Magnetic moments of Li2Tl3VF9 (Pmc21)

The starting structure is that of Tl5TiF9 (Pmc21), with Ti replaced by V, and the Tl on one of its sites replaced by Li.

VASP relaxed the atoms and the lattice in PBE+U, with PBE PAW potentials (Li_sv, F, V_pv, Tl_d), a 520 eV cutoff, Gaussian smearing of 0.05 eV, U = 3.25 eV on V d and 3×2×4 k-points along the computed cell's own vectors. r2SCAN was run once at that geometry, with no U, from the same starting spins. The spins are collinear and spin–orbit coupling is left out, so no moment has an orbital part. An atom's moment is the part within a sphere round it, so the atoms' moments needn't add up to the cell's. In a test, such moments on V to Ni lay typically 0.2 to 0.4 μB from measured ordered moments. In a test, a search of spin orders like the one below ended with antiparallel spins for three in four known antiferromagnets, and with parallel ones for seven in eight ferromagnets.

Computing times, on virtual CPUs of a shared Intel Xeon server
Method | k-points | Work | Runs | Total CPU time
PBE+U (VASP) | 3×2×4 | 1 cell of 30 atoms, relaxed | 4 | 3.1 h
r2SCAN (VASP) | 3×2×4 | 1 cell of 30 atoms, fixed geometry | 1 | 2.3 h
A total includes any relaxation, mostly from another method's geometry, and further runs for band edges, spin states, other properties or references, whose cells and meshes can differ.

A machine-learned potential finds that the relaxed structure, once disturbed, distorts and gains about 23 meV per atom or more. The atoms moved far, or the cell changed much in shape, as it relaxed. So its bonds may not be those of the starting structure. The PBE+U formation energy is against the pure elements, each relaxed by the same method but with no U on V. It includes the fitted corrections of Wang et al. (2021) that the Materials Project uses: −0.462 eV for each F and −1.700 eV for each V. In a test on known compounds, such values lay typically 0.05 eV per atom from measured enthalpies, and over 0.18 in one case of ten. It doesn't show whether the crystal is stable against other compounds.

The crystal is orthorhombic, Pmc21 (No. 26), with a = 7.440 Å, b = 11.268 Å, c = 6.013 Å. These and the sites are of the conventional cell, and the computed one has 30 atoms.

Element | Site | Position | Spin moment in PBE+U (μB) | Spin moment in r2SCAN (μB)
Li | 4c | 0.3092, 0.1093, 0.5148 | 0.00 | 0.00
F | 2a | 0, 0.0124, 0.0139 | −0.03 | −0.04
F | 4c | 0.1815, 0.1739, 0.2438 | 0.01 | 0.01
F | 2b | 1/2, 0.0050, 0.5298 | 0.00 | 0.00
F | 2b | 1/2, 0.4976, 0.2571 | 0.00 | 0.00
F | 4c | 0.1813, 0.1743, 0.7844 | 0.01 | 0.01
F | 2a | 0, 0.3362, 0.0151 | −0.02 | −0.03
F | 2b | 1/2, 0.2429, 0.5103 | 0.00 | 0.00
V | 2a | 0, 0.1722, 0.0142 | 0.99 | 0.97
Tl | 4c | 0.2563, 0.5973, 0.0099 | 0.00 | 0.00
Tl | 2b | 1/2, 0.2152, 0.0129 | 0.00 | 0.00

Net spin moment of the 30-atom cell: PBE+U gives 2.00 μB, r2SCAN gives 2.00 μB
Formation energy: PBE+U gives −2.679 eV/atom
Volume: PBE+U gives 16.80 Å³ per atom

In PBE+U the state given has parallel spins, and a gap at the computed k-points. Its spins started with sizes of 3 μB on V. The crystal was first relaxed from a start with parallel spins, and one other pattern of signs was then tried at that geometry. The first state is the one given. The other had antiparallel spins that cancel, and lay within 1 meV per atom of V of it, above or below. So small a difference leaves the true order open. The relaxation kept the symmetry of the atoms and their starting spins. Any distortions of under 0.02 Å were then averaged out.